Relaxed structures: Sr4TeSe3

The Te and Se atoms of Sr4TeSe3 were arranged in different patterns on the sites that they share. All patterns used one cell of 16 atoms with 8 of these sites, and the atoms and the lattice relaxed.

Sr4TeSe3 (I4/mmm), relaxed in HSE06 (VASP):
{"group": "I4/mmm", "cell": {"a": 6.392, "c": 25.502}, "sites": [["Se", "4c", 0, 0.5, 0], ["Se", "4d", 0, 0.5, 0.25], ["Se", "4e", 0, 0, 0.123], ["Sr", "2a", 0, 0, 0], ["Sr", "2b", 0, 0, 0.5], ["Sr", "4e", 0, 0, 0.244], ["Sr", "8g", 0, 0.5, 0.1248], ["Te", "4e", 0, 0, 0.3727]]}

Sr4TeSe3 (I4/mmm), relaxed in PBEsol (GPAW):
{"group": "I4/mmm", "cell": {"a": 6.318, "c": 25.205}, "sites": [["Se", "4c", 0, 0.5, 0], ["Se", "4d", 0, 0.5, 0.25], ["Se", "4e", 0, 0, 0.1229], ["Sr", "2a", 0, 0, 0], ["Sr", "2b", 0, 0, 0.5], ["Sr", "4e", 0, 0, 0.244], ["Sr", "8g", 0, 0.5, 0.1248], ["Te", "4e", 0, 0, 0.3726]]}

Sr4TeSe3 (I4/mmm), relaxed in r2SCAN (VASP):
{"group": "I4/mmm", "cell": {"a": 6.402, "c": 25.534}, "sites": [["Se", "4c", 0, 0.5, 0], ["Se", "4d", 0, 0.5, 0.25], ["Se", "4e", 0, 0, 0.123], ["Sr", "2a", 0, 0, 0], ["Sr", "2b", 0, 0, 0.5], ["Sr", "4e", 0, 0, 0.244], ["Sr", "8g", 0, 0.5, 0.1248], ["Te", "4e", 0, 0, 0.3728]]}

Sr4TeSe3 (Imma), relaxed in PBEsol (GPAW):
{"group": "Imma", "cell": {"a": 6.318, "b": 6.321, "c": 25.182}, "sites": [["Se", "4e", 0, 0.25, 0.0598], ["Se", "4e", 0, 0.25, 0.5637], ["Se", "4e", 0, 0.25, 0.8134], ["Sr", "4e", 0, 0.25, 0.182], ["Sr", "4e", 0, 0.25, 0.4422], ["Sr", "4e", 0, 0.25, 0.6886], ["Sr", "4e", 0, 0.25, 0.9366], ["Te", "4e", 0, 0.25, 0.3126]]}

Sr4TeSe3 (Imma), relaxed in r2SCAN (VASP):
{"group": "Imma", "cell": {"a": 6.402, "b": 6.405, "c": 25.511}, "sites": [["Se", "4e", 0, 0.25, 0.4401], ["Se", "4e", 0, 0.25, 0.6865], ["Se", "4e", 0, 0.25, 0.9366], ["Sr", "4e", 0, 0.25, 0.0578], ["Sr", "4e", 0, 0.25, 0.3181], ["Sr", "4e", 0, 0.25, 0.5633], ["Sr", "4e", 0, 0.25, 0.8114], ["Te", "4e", 0, 0.25, 0.1873]]}
